Relaxed structures: Ag2NiSn

In Ag2NiSn, every Ni atom was replaced by Co or Au. Each began in the structure of Ag2NiSn, and the atoms and the lattice relaxed within its symmetry.

Ag2NiSn (Fm-3m), unstable to distortion according to a learned potential, relaxed in AM05 (VASP):
{"group": "Fm-3m", "cell": {"a": 6.385}, "sites": [["Ag", "8c", 0.25, 0.25, 0.25], ["Ni", "4b", 0, 0, 0.5], ["Sn", "4a", 0, 0, 0]]}

Ag2CoSn (Fm-3m), spin-polarized, unstable to distortion according to a learned potential, relaxed in PBE (GPAW):
{"group": "Fm-3m", "cell": {"a": 6.572}, "sites": [["Ag", "8c", 0.25, 0.25, 0.25], ["Co", "4b", 0, 0, 0.5], ["Sn", "4a", 0, 0, 0]]}

Ag2CoSn (Fm-3m), spin-polarized, unstable to distortion according to a learned potential, relaxed in AM05 (VASP):
{"group": "Fm-3m", "cell": {"a": 6.392}, "sites": [["Ag", "8c", 0.25, 0.25, 0.25], ["Co", "4b", 0, 0, 0.5], ["Sn", "4a", 0, 0, 0]]}

Ag2AuSn (Fm-3m), unstable to distortion according to a learned potential, relaxed in PBE (GPAW):
{"group": "Fm-3m", "cell": {"a": 6.806}, "sites": [["Ag", "8c", 0.25, 0.25, 0.25], ["Au", "4b", 0, 0, 0.5], ["Sn", "4a", 0, 0, 0]]}

Ag2AuSn (Fm-3m), unstable to distortion according to a learned potential, relaxed in AM05 (VASP):
{"group": "Fm-3m", "cell": {"a": 6.652}, "sites": [["Ag", "8c", 0.25, 0.25, 0.25], ["Au", "4b", 0, 0, 0.5], ["Sn", "4a", 0, 0, 0]]}

Ag2AuSn (Fm-3m), held on the lattice of Ag2NiSn, relaxed in PBE (GPAW):
{"group": "Fm-3m", "cell": {"a": 6.516}, "sites": [["Ag", "8c", 0.25, 0.25, 0.25], ["Au", "4b", 0, 0, 0.5], ["Sn", "4a", 0, 0, 0]]}

Ag2AuSn (Fm-3m), held on the lattice of Ag2NiSn, relaxed in AM05 (VASP):
{"group": "Fm-3m", "cell": {"a": 6.385}, "sites": [["Ag", "8c", 0.25, 0.25, 0.25], ["Au", "4b", 0, 0, 0.5], ["Sn", "4a", 0, 0, 0]]}
